Relaxed structures: Eu2Zn4Si3Ge

Superlattices of Eu2Zn4Si3Ge and Ba2Zn4Si3Ge were built with (100) interfaces. Each has n planes of Eu and then n of Ba, and n was varied. Indices refer to the conventional cell of the ordered crystal (Amm2). On the tetragonal axes of the simpler crystal in which Ge and Si aren't told apart, (100) is of the type {110}. Each stands free: its atoms and lattice relaxed, so the two kinds of layer share one in-plane lattice. The two pure crystals are given unstrained, in the same structure.

Eu2Zn4Si3Ge (Amm2), spin-polarized, relaxed in r2SCAN:
{"group": "Amm2", "cell": {"a": 6.014, "b": 6.012, "c": 10.224}, "sites": [["Eu", "2a", 0, 0, 0.0017], ["Eu", "2b", 0.5, 0, 0.4975], ["Ge", "2a", 0, 0, 0.3829], ["Si", "2a", 0, 0, 0.62], ["Si", "2b", 0.5, 0, 0.1172], ["Si", "2b", 0.5, 0, 0.8861], ["Zn", "8f", 0.2552, 0.2446, 0.7487]]}

Eu2Zn4Si3Ge (Amm2), spin-polarized, relaxed in HSE06:
{"group": "Amm2", "cell": {"a": 6.101, "b": 6.093, "c": 10.291}, "sites": [["Eu", "2a", 0, 0, 0.9984], ["Eu", "2b", 0.5, 0, 0.502], ["Ge", "2a", 0, 0, 0.6167], ["Si", "2a", 0, 0, 0.3808], ["Si", "2b", 0.5, 0, 0.114], ["Si", "2b", 0.5, 0, 0.8837], ["Zn", "8f", 0.2542, 0.2457, 0.2511]]}

BaEuZn4Si3Ge (Amm2), 1 + 1 superlattice, spin-polarized, relaxed in r2SCAN:
{"group": "Amm2", "cell": {"a": 6.218, "b": 6.21, "c": 10.183}, "sites": [["Ba", "2a", 0, 0, 0.9981], ["Eu", "2b", 0.5, 0, 0.5045], ["Ge", "2a", 0, 0, 0.6198], ["Si", "2a", 0, 0, 0.3775], ["Si", "2b", 0.5, 0, 0.1157], ["Si", "2b", 0.5, 0, 0.8794], ["Zn", "8f", 0.2581, 0.2436, 0.2512]]}

BaEuZn4Si3Ge (Amm2), 1 + 1 superlattice, spin-polarized, relaxed in HSE06:
{"group": "Amm2", "cell": {"a": 6.251, "b": 6.242, "c": 10.284}, "sites": [["Ba", "2a", 0, 0, 0.9985], ["Eu", "2b", 0.5, 0, 0.5029], ["Ge", "2a", 0, 0, 0.6187], ["Si", "2a", 0, 0, 0.3791], ["Si", "2b", 0.5, 0, 0.1153], ["Si", "2b", 0.5, 0, 0.8816], ["Zn", "8f", 0.2565, 0.2453, 0.251]]}

BaEuZn4Si3Ge (Cm), 2 + 2 superlattice, spin-polarized, relaxed in r2SCAN:
{"group": "Cm", "cell": {"a": 10.197, "b": 6.231, "c": 12.362, "beta": 90.01}, "sites": [["Ba", "2a", 0.0026, 0.5, 0.2508], ["Ba", "2a", 0.4981, 0.5, 0.9991], ["Eu", "2a", 0.0035, 0.5, 0.7488], ["Eu", "2a", 0.4983, 0.5, 0.5013], ["Ge", "2a", 0.118, 0.5, 0.5059], ["Ge", "2a", 0.1213, 0.5, 0.9938], ["Si", "2a", 0.1141, 0, 0.7442], ["Si", "2a", 0.1183, 0, 0.2564], ["Si", "2a", 0.3759, 0, 0.9937], ["Si", "2a", 0.3789, 0.5, 0.2562], ["Si", "2a", 0.3799, 0, 0.5056], ["Si", "2a", 0.3814, 0.5, 0.744], ["Zn", "4b", 0.251, 0.2441, 0.8643], ["Zn", "4b", 0.2511, 0.2444, 0.1273], ["Zn", "4b", 0.2513, 0.244, 0.6272], ["Zn", "4b", 0.2514, 0.245, 0.3812]]}

BaEuZn4Si3Ge (Cm), 2 + 2 superlattice, spin-polarized, relaxed in HSE06:
{"group": "Cm", "cell": {"a": 10.296, "b": 6.256, "c": 12.447, "beta": 90.01}, "sites": [["Ba", "2a", 0.0019, 0.5, 0.2509], ["Ba", "2a", 0.4985, 0.5, 0.9991], ["Eu", "2a", 0.0024, 0.5, 0.7489], ["Eu", "2a", 0.4985, 0.5, 0.5012], ["Ge", "2a", 0.1172, 0.5, 0.5045], ["Ge", "2a", 0.1197, 0.5, 0.9953], ["Si", "2a", 0.1141, 0, 0.7455], ["Si", "2a", 0.1169, 0, 0.2549], ["Si", "2a", 0.378, 0, 0.9953], ["Si", "2a", 0.3808, 0, 0.5043], ["Si", "2a", 0.3809, 0.5, 0.2548], ["Si", "2a", 0.383, 0.5, 0.7454], ["Zn", "4b", 0.2509, 0.2456, 0.127], ["Zn", "4b", 0.2509, 0.2454, 0.8667], ["Zn", "4b", 0.2511, 0.2454, 0.6269], ["Zn", "4b", 0.2511, 0.2459, 0.3794]]}

Ba2Zn4Si3Ge (Amm2), relaxed in r2SCAN:
{"group": "Amm2", "cell": {"a": 6.376, "b": 6.365, "c": 10.202}, "sites": [["Ba", "2a", 0, 0, 0.9983], ["Ba", "2b", 0.5, 0, 0.5029], ["Ge", "2a", 0, 0, 0.6215], ["Si", "2a", 0, 0, 0.3761], ["Si", "2b", 0.5, 0, 0.1183], ["Si", "2b", 0.5, 0, 0.8787], ["Zn", "8f", 0.2543, 0.2445, 0.2511]]}

Ba2Zn4Si3Ge (Amm2), relaxed in HSE06:
{"group": "Amm2", "cell": {"a": 6.382, "b": 6.373, "c": 10.273}, "sites": [["Ba", "2a", 0, 0, 0.9985], ["Ba", "2b", 0.5, 0, 0.5023], ["Ge", "2a", 0, 0, 0.6201], ["Si", "2a", 0, 0, 0.3778], ["Si", "2b", 0.5, 0, 0.117], ["Si", "2b", 0.5, 0, 0.8805], ["Zn", "8f", 0.2538, 0.2454, 0.2509]]}
